Relaxed structures: Zr6PtPd

In Zr6PtPd, one Zr atom in 24 was replaced by Na, Ti or Hf. All runs used one cell of 32 atoms, in which the atoms and the lattice relaxed.

Na substituting for Zr in Zr6PtPd (Pm-3), 1 in 24, relaxed in r2SCAN:
{"group": "Imm2", "cell": {"a": 10.871, "b": 10.879, "c": 10.991}, "sites": [["Na", "2a", 0, 0, 0.1233], ["Pd", "4d", 0, 0.2494, 0.5], ["Pd", "4d", 0, 0.2525, 0.9961], ["Pt", "4c", 0.2483, 0.5, 0.7554], ["Pt", "4c", 0.249, 0, 0.7502], ["Zr", "2a", 0, 0, 0.3703], ["Zr", "2a", 0, 0, 0.625], ["Zr", "2a", 0, 0, 0.8738], ["Zr", "2b", 0, 0.5, 0.1265], ["Zr", "2b", 0, 0.5, 0.3736], ["Zr", "2b", 0, 0.5, 0.6257], ["Zr", "2b", 0, 0.5, 0.874], ["Zr", "8e", 0.1266, 0.2475, 0.7503], ["Zr", "8e", 0.1267, 0.2515, 0.2496], ["Zr", "8e", 0.2471, 0.1244, 0.5001], ["Zr", "8e", 0.2485, 0.3758, 0.5012]]}

Na substituting for Zr in Zr6PtPd (Pm-3), 1 in 24, relaxed in PBEsol:
{"group": "Imm2", "cell": {"a": 10.765, "b": 10.77, "c": 10.844}, "sites": [["Na", "2a", 0, 0, 0.1233], ["Pd", "4d", 0, 0.2496, 0.4995], ["Pd", "4d", 0, 0.2531, 0.9967], ["Pt", "4c", 0.2478, 0.5, 0.7548], ["Pt", "4c", 0.2493, 0, 0.7507], ["Zr", "2a", 0, 0, 0.3718], ["Zr", "2a", 0, 0, 0.6246], ["Zr", "2a", 0, 0, 0.873], ["Zr", "2b", 0, 0.5, 0.1262], ["Zr", "2b", 0, 0.5, 0.3742], ["Zr", "2b", 0, 0.5, 0.6247], ["Zr", "2b", 0, 0.5, 0.8742], ["Zr", "8e", 0.126, 0.2481, 0.75], ["Zr", "8e", 0.1264, 0.2513, 0.2499], ["Zr", "8e", 0.2477, 0.1247, 0.5004], ["Zr", "8e", 0.2491, 0.3753, 0.5009]]}

Na substituting for Zr in Zr6PtPd (Pm-3), 1 in 24, relaxed in HSE06:
{"group": "Imm2", "cell": {"a": 10.843, "b": 10.867, "c": 10.996}, "sites": [["Na", "2a", 0, 0, 0.1227], ["Pd", "4d", 0, 0.2495, 0.5], ["Pd", "4d", 0, 0.2524, 0.9955], ["Pt", "4c", 0.2476, 0.5, 0.7562], ["Pt", "4c", 0.2485, 0, 0.7505], ["Zr", "2a", 0, 0, 0.3699], ["Zr", "2a", 0, 0, 0.6253], ["Zr", "2a", 0, 0, 0.872], ["Zr", "2b", 0, 0.5, 0.1284], ["Zr", "2b", 0, 0.5, 0.3722], ["Zr", "2b", 0, 0.5, 0.6271], ["Zr", "2b", 0, 0.5, 0.8742], ["Zr", "8e", 0.1274, 0.2473, 0.7502], ["Zr", "8e", 0.1274, 0.2511, 0.2497], ["Zr", "8e", 0.2469, 0.1237, 0.5002], ["Zr", "8e", 0.2476, 0.3763, 0.5009]]}

Ti substituting for Zr in Zr6PtPd (Pm-3), 1 in 24, relaxed in r2SCAN:
{"group": "Imm2", "cell": {"a": 10.888, "b": 10.904, "c": 10.856}, "sites": [["Pd", "4d", 0, 0.2483, 0.0003], ["Pd", "4d", 0, 0.2498, 0.4993], ["Pt", "4c", 0.2476, 0, 0.25], ["Pt", "4c", 0.2493, 0, 0.7507], ["Ti", "2a", 0, 0, 0.1267], ["Zr", "2a", 0, 0, 0.3666], ["Zr", "2a", 0, 0, 0.6261], ["Zr", "2a", 0, 0, 0.8797], ["Zr", "2b", 0, 0.5, 0.1267], ["Zr", "2b", 0, 0.5, 0.374], ["Zr", "2b", 0, 0.5, 0.6261], ["Zr", "2b", 0, 0.5, 0.8736], ["Zr", "8e", 0.1257, 0.2481, 0.2487], ["Zr", "8e", 0.1264, 0.2489, 0.75], ["Zr", "8e", 0.2473, 0.1229, 0.0015], ["Zr", "8e", 0.2488, 0.1236, 0.4999]]}

Ti substituting for Zr in Zr6PtPd (Pm-3), 1 in 24, relaxed in PBEsol:
{"group": "Imm2", "cell": {"a": 10.771, "b": 10.779, "c": 10.734}, "sites": [["Pd", "4d", 0, 0.2483, 0.0004], ["Pd", "4d", 0, 0.2499, 0.4993], ["Pt", "4c", 0.2477, 0, 0.2499], ["Pt", "4c", 0.2495, 0, 0.7507], ["Ti", "2a", 0, 0, 0.1261], ["Zr", "2a", 0, 0, 0.3675], ["Zr", "2a", 0, 0, 0.6258], ["Zr", "2a", 0, 0, 0.8804], ["Zr", "2b", 0, 0.5, 0.1261], ["Zr", "2b", 0, 0.5, 0.3745], ["Zr", "2b", 0, 0.5, 0.6256], ["Zr", "2b", 0, 0.5, 0.8743], ["Zr", "8e", 0.1251, 0.2484, 0.2487], ["Zr", "8e", 0.1258, 0.2492, 0.7501], ["Zr", "8e", 0.2477, 0.1235, 0.0013], ["Zr", "8e", 0.249, 0.1242, 0.4998]]}

Ti substituting for Zr in Zr6PtPd (Pm-3), 1 in 24, relaxed in HSE06:
{"group": "Imm2", "cell": {"a": 10.867, "b": 10.903, "c": 10.834}, "sites": [["Pd", "4d", 0, 0.2488, 0.0003], ["Pd", "4d", 0, 0.2494, 0.4993], ["Pt", "4c", 0.2479, 0, 0.2502], ["Pt", "4c", 0.2484, 0, 0.7506], ["Ti", "2a", 0, 0, 0.1277], ["Zr", "2a", 0, 0, 0.3639], ["Zr", "2a", 0, 0, 0.6269], ["Zr", "2a", 0, 0, 0.8796], ["Zr", "2b", 0, 0.5, 0.1277], ["Zr", "2b", 0, 0.5, 0.3731], ["Zr", "2b", 0, 0.5, 0.6273], ["Zr", "2b", 0, 0.5, 0.8724], ["Zr", "8e", 0.127, 0.2486, 0.2485], ["Zr", "8e", 0.1274, 0.2487, 0.7502], ["Zr", "8e", 0.2475, 0.1217, 0.0017], ["Zr", "8e", 0.2485, 0.1223, 0.4997]]}

Hf substituting for Zr in Zr6PtPd (Pm-3), 1 in 24, relaxed in r2SCAN:
{"group": "Imm2", "cell": {"a": 10.895, "b": 10.902, "c": 10.93}, "sites": [["Hf", "2a", 0, 0, 0.1262], ["Pd", "4d", 0, 0.2486, 0.0002], ["Pd", "4d", 0, 0.2504, 0.5002], ["Pt", "4c", 0.2484, 0, 0.2498], ["Pt", "4c", 0.2497, 0.5, 0.2499], ["Zr", "2a", 0, 0, 0.3758], ["Zr", "2a", 0, 0, 0.6264], ["Zr", "2a", 0, 0, 0.8717], ["Zr", "2b", 0, 0.5, 0.127], ["Zr", "2b", 0, 0.5, 0.3735], ["Zr", "2b", 0, 0.5, 0.6262], ["Zr", "2b", 0, 0.5, 0.8735], ["Zr", "8e", 0.126, 0.2484, 0.2503], ["Zr", "8e", 0.1267, 0.2502, 0.7493], ["Zr", "8e", 0.2484, 0.1232, 0.9998], ["Zr", "8e", 0.2493, 0.3762, 0.0004]]}

Hf substituting for Zr in Zr6PtPd (Pm-3), 1 in 24, relaxed in PBEsol:
{"group": "Imm2", "cell": {"a": 10.779, "b": 10.782, "c": 10.806}, "sites": [["Hf", "2a", 0, 0, 0.1258], ["Pd", "4d", 0, 0.2488, 0.0003], ["Pd", "4d", 0, 0.2503, 0.5001], ["Pt", "4c", 0.2487, 0, 0.2497], ["Pt", "4c", 0.2498, 0.5, 0.2499], ["Zr", "2a", 0, 0, 0.376], ["Zr", "2a", 0, 0, 0.6258], ["Zr", "2a", 0, 0, 0.8725], ["Zr", "2b", 0, 0.5, 0.1262], ["Zr", "2b", 0, 0.5, 0.3742], ["Zr", "2b", 0, 0.5, 0.6255], ["Zr", "2b", 0, 0.5, 0.8742], ["Zr", "8e", 0.1255, 0.2488, 0.2502], ["Zr", "8e", 0.1259, 0.2503, 0.7495], ["Zr", "8e", 0.2488, 0.1239, 0.9999], ["Zr", "8e", 0.2495, 0.3757, 0.0003]]}

Hf substituting for Zr in Zr6PtPd (Pm-3), 1 in 24, relaxed in HSE06:
{"group": "Imm2", "cell": {"a": 10.88, "b": 10.892, "c": 10.921}, "sites": [["Hf", "2a", 0, 0, 0.1269], ["Pd", "4d", 0, 0.2484, 0.9998], ["Pd", "4d", 0, 0.2504, 0.5004], ["Pt", "4c", 0.2485, 0, 0.2502], ["Pt", "4c", 0.2497, 0.5, 0.2497], ["Zr", "2a", 0, 0, 0.3756], ["Zr", "2a", 0, 0, 0.6273], ["Zr", "2a", 0, 0, 0.8698], ["Zr", "2b", 0, 0.5, 0.1283], ["Zr", "2b", 0, 0.5, 0.372], ["Zr", "2b", 0, 0.5, 0.6276], ["Zr", "2b", 0, 0.5, 0.8721], ["Zr", "8e", 0.1272, 0.2486, 0.2506], ["Zr", "8e", 0.1279, 0.2502, 0.7492], ["Zr", "8e", 0.2487, 0.3773, 0.0005], ["Zr", "8e", 0.2488, 0.122, 0.9999]]}
